In3Al3SbP3As2 (Cm)

This crystal was built from In3Al3P4As2 (Cm; itself made from InP by substitution) by replacing 25% of the P by Sb in an ordered pattern.

The geometry is from PBEsol (VASP, 450 eV cutoff) under symmetry constraints. Single-point runs followed with mBJ (VASP). Values from the machine-learned potential MACE-MPA-0+D3(BJ) follow a separate relaxation.

Computing times, on virtual CPUs of a shared server
Method | k-points | One run
PBEsol (VASP) | 6×6×3 | 3.4 min on 2 CPUs
mBJ (VASP) | 6×6×3 | 6.6 min on 2 CPUs
MACE-MPA-0+D3(BJ) | n/a | under 1 s on 1 CPU
One run is the wall time to compute the 12-atom cell from scratch, at fixed geometry with those k-points, plus any analysis of its bands, orbitals and charges, which differs between methods.

The formation energy's elemental references include orthorhombic P.

The crystal is monoclinic (Cm). Its primitive cell in POSCAR format:
In3Al3SbP3As2
1.0
0 0 -4.1407
2.0788 -7.3639 2.0703
-9.8534 -0.0155 0
Al Sb P As In
3 1 3 2 3
Direct
0.5598 0.1197 0.1182
0.9488 0.8977 0.3914
0.8887 0.7773 0.7516
0.4056 0.8111 0.9188
0.6726 0.3451 0.9947
0.7382 0.4764 0.6061
0.0095 0.019 0.6402
0.0663 0.1326 0.2603
0.3572 0.7145 0.3304
0.2716 0.5431 0.0599
0.2236 0.4472 0.4525
0.6081 0.2163 0.726

At 0 K, MACE-MPA-0+D3(BJ) finds no imaginary vibration in a supercell of 24 atoms. Its PBEsol energy of mixing from In3Al3P4As2 and In3Al3Sb4As2 in the Cm structure is +14 meV/atom.

Method | Band gap (eV) | Formation energy (eV/atom) | Volume per atom (Å³) | Bulk modulus (GPa)
PBEsol | 0.65 | −0.275 | 25.05 | n/a
mBJ | 1.47 | n/a | n/a | n/a
MACE-MPA-0+D3(BJ) | n/a | −0.274 | 25.06 | 73

In PBEsol the gap is direct; the valence edge is mainly Sb p and P p; the conduction edge is mainly In s and P s.